Monoclinic Fe3CoPt3 from first principles

Fe3CoPt3 was modelled from Fe3CoNi3 (Cm; itself made from Fe by substitution) by replacing Ni by Pt.

How was it computed?
VASP relaxed the cell in PBEsol, with PBE PAW potentials (Fe, Co, Pt), a 500 eV cutoff, Gaussian smearing of 0.1 eV. That geometry also served for r2SCAN (VASP). A copy was also relaxed with the machine-learned potential PET-OMat-S.

Computing times, on virtual CPUs of a shared server
Method | k-points | One run
PBEsol (VASP) | 11×11×6 | 2.9 min on 12 CPUs
r2SCAN (VASP) | 11×11×6 | 10 min on 16 CPUs
PET-OMat-S | n/a | under 1 s on 1 CPU
One run is the wall time to compute the 7-atom cell from scratch, at fixed geometry with those k-points, plus any analysis of its bands, orbitals and charges, which differs between methods.

The density of states is a broadened average over interpolated bands, and can be 20% or more from the value at the Fermi level itself. The spins were started parallel, and another order may lie lower.

Where are the atoms?
data_Fe3CoPt3
_symmetry_space_group_name_H-M 'Cm'
_symmetry_Int_Tables_number 8
_cell_length_a 8.383
_cell_length_b 3.718
_cell_length_c 5.916
_cell_angle_alpha 90
_cell_angle_beta 98.38
_cell_angle_gamma 90
loop_
_atom_site_label
_atom_site_fract_x
_atom_site_fract_y
_atom_site_fract_z
Fe1 0.5696 0 0.7212
Fe2 0.1443 0 0.4257
Fe3 0.8596 0 0.5768
Co1 0.9988 0 0.9873
Pt1 0.7111 0 0.1433
Pt2 0.2836 0 0.842
Pt3 0.433 0 0.3036

What does the calculation predict?
Property | PBEsol | PET-OMat-S | r2SCAN
Formation energy (eV/atom) | −0.098 | −0.130 | n/a
Spin moment per atom (μB) | 1.58 | n/a | 1.70
Volume per atom (Å³) | 13.03 | 13.56 | n/a
Bulk modulus (GPa) | n/a | 152 | n/a
Density of states at E_F (states/eV per atom) | 0.97 | n/a | 0.70

It has no band gap in PBEsol, and the states at the Fermi level are mainly Fe d, Pt d and Co d.

What is known of its stability?
At 0 K, PET-OMat-S finds no imaginary vibration in a supercell of 56 atoms.